Relaxed structures: MgLa2Zn

One point defect at a time was put into MgLa2Zn: Mg vacancy; Zn-on-Mg antisite; Mg-on-La antisite. The perfect cell has 32 atoms. Its lattice was held, and the atoms relaxed.

MgLa2Zn (Fm-3m), relaxed in MS-B86bl (VASP):
{"group": "Fm-3m", "cell": {"a": 7.702}, "sites": [["La", "8c", 0.25, 0.25, 0.25], ["Mg", "4a", 0, 0, 0], ["Zn", "4b", 0, 0, 0.5]]}

A neutral Mg vacancy in MgLa2Zn (Fm-3m), 32-atom cell, relaxed in r2SCAN (our DFT code):
{"group": "Fm-3m", "cell": {"a": 15.432}, "sites": [["La", "32f", 0.1194, 0.1194, 0.1194], ["La", "32f", 0.1269, 0.1269, 0.3731], ["Mg", "4b", 0, 0, 0.5], ["Mg", "24d", 0, 0.25, 0.25], ["Zn", "8c", 0.25, 0.25, 0.25], ["Zn", "24e", 0, 0, 0.2561]]}

A neutral Mg vacancy in MgLa2Zn (Fm-3m), 32-atom cell, relaxed in PBEsol (our DFT code):
{"group": "Fm-3m", "cell": {"a": 15.162}, "sites": [["La", "32f", 0.1186, 0.1186, 0.1186], ["La", "32f", 0.1267, 0.1267, 0.3733], ["Mg", "4b", 0, 0, 0.5], ["Mg", "24d", 0, 0.25, 0.25], ["Zn", "8c", 0.25, 0.25, 0.25], ["Zn", "24e", 0, 0, 0.2566]]}

A neutral Mg vacancy in MgLa2Zn (Fm-3m), 32-atom cell, relaxed in MS-B86bl (VASP):
{"group": "Fm-3m", "cell": {"a": 15.404}, "sites": [["La", "32f", 0.1197, 0.1197, 0.1197], ["La", "32f", 0.1267, 0.1267, 0.3733], ["Mg", "4b", 0, 0, 0.5], ["Mg", "24d", 0, 0.25, 0.25], ["Zn", "8c", 0.25, 0.25, 0.25], ["Zn", "24e", 0, 0, 0.2564]]}

A neutral Zn-on-Mg antisite in MgLa2Zn (Fm-3m), 32-atom cell, relaxed in r2SCAN (our DFT code):
{"group": "Fm-3m", "cell": {"a": 15.432}, "sites": [["La", "32f", 0.1201, 0.1201, 0.1201], ["La", "32f", 0.1253, 0.1253, 0.3747], ["Mg", "4b", 0, 0, 0.5], ["Mg", "24d", 0, 0.25, 0.25], ["Zn", "4a", 0, 0, 0], ["Zn", "8c", 0.25, 0.25, 0.25], ["Zn", "24e", 0, 0, 0.2571]]}

A neutral Zn-on-Mg antisite in MgLa2Zn (Fm-3m), 32-atom cell, relaxed in PBEsol (our DFT code):
{"group": "Fm-3m", "cell": {"a": 15.162}, "sites": [["La", "32f", 0.1206, 0.1206, 0.1206], ["La", "32f", 0.1255, 0.1255, 0.3745], ["Mg", "4b", 0, 0, 0.5], ["Mg", "24d", 0, 0.25, 0.25], ["Zn", "4a", 0, 0, 0], ["Zn", "8c", 0.25, 0.25, 0.25], ["Zn", "24e", 0, 0, 0.2561]]}

A neutral Zn-on-Mg antisite in MgLa2Zn (Fm-3m), 32-atom cell, relaxed in MS-B86bl (VASP):
{"group": "Fm-3m", "cell": {"a": 15.404}, "sites": [["La", "32f", 0.1207, 0.1207, 0.1207], ["La", "32f", 0.1251, 0.1251, 0.3749], ["Mg", "4b", 0, 0, 0.5], ["Mg", "24d", 0, 0.25, 0.25], ["Zn", "4a", 0, 0, 0], ["Zn", "8c", 0.25, 0.25, 0.25], ["Zn", "24e", 0, 0, 0.2529]]}

A neutral Mg-on-La antisite in MgLa2Zn (Fm-3m), 32-atom cell, relaxed in r2SCAN (our DFT code):
{"group": "F-43m", "cell": {"a": 15.432}, "sites": [["La", "4b", 0, 0, 0.5], ["La", "4c", 0.25, 0.25, 0.25], ["La", "4d", 0.25, 0.25, 0.75], ["La", "24f", 0, 0, 0.2446], ["La", "24g", 0.0026, 0.25, 0.25], ["Mg", "4a", 0, 0, 0], ["Mg", "16e", 0.1195, 0.1195, 0.1195], ["Mg", "16e", 0.1238, 0.1238, 0.6238], ["Zn", "16e", 0.1214, 0.1214, 0.8786], ["Zn", "16e", 0.1225, 0.1225, 0.3775]]}

A neutral Mg-on-La antisite in MgLa2Zn (Fm-3m), 32-atom cell, relaxed in PBEsol (our DFT code):
{"group": "F-43m", "cell": {"a": 15.162}, "sites": [["La", "4b", 0, 0, 0.5], ["La", "4c", 0.25, 0.25, 0.25], ["La", "4d", 0.25, 0.25, 0.75], ["La", "24f", 0, 0, 0.2454], ["La", "24g", 0.0024, 0.25, 0.25], ["Mg", "4a", 0, 0, 0], ["Mg", "16e", 0.1206, 0.1206, 0.1206], ["Mg", "16e", 0.1242, 0.1242, 0.6242], ["Zn", "16e", 0.123, 0.123, 0.377], ["Zn", "16e", 0.1233, 0.1233, 0.8767]]}

A neutral Mg-on-La antisite in MgLa2Zn (Fm-3m), 32-atom cell, relaxed in MS-B86bl (VASP):
{"group": "F-43m", "cell": {"a": 15.404}, "sites": [["La", "4b", 0, 0, 0.5], ["La", "4c", 0.25, 0.25, 0.25], ["La", "4d", 0.25, 0.25, 0.75], ["La", "24f", 0, 0, 0.2448], ["La", "24g", 0.0029, 0.25, 0.25], ["Mg", "4a", 0, 0, 0], ["Mg", "16e", 0.1205, 0.1205, 0.1205], ["Mg", "16e", 0.124, 0.124, 0.624], ["Zn", "16e", 0.1208, 0.1208, 0.3792], ["Zn", "16e", 0.1236, 0.1236, 0.8764]]}
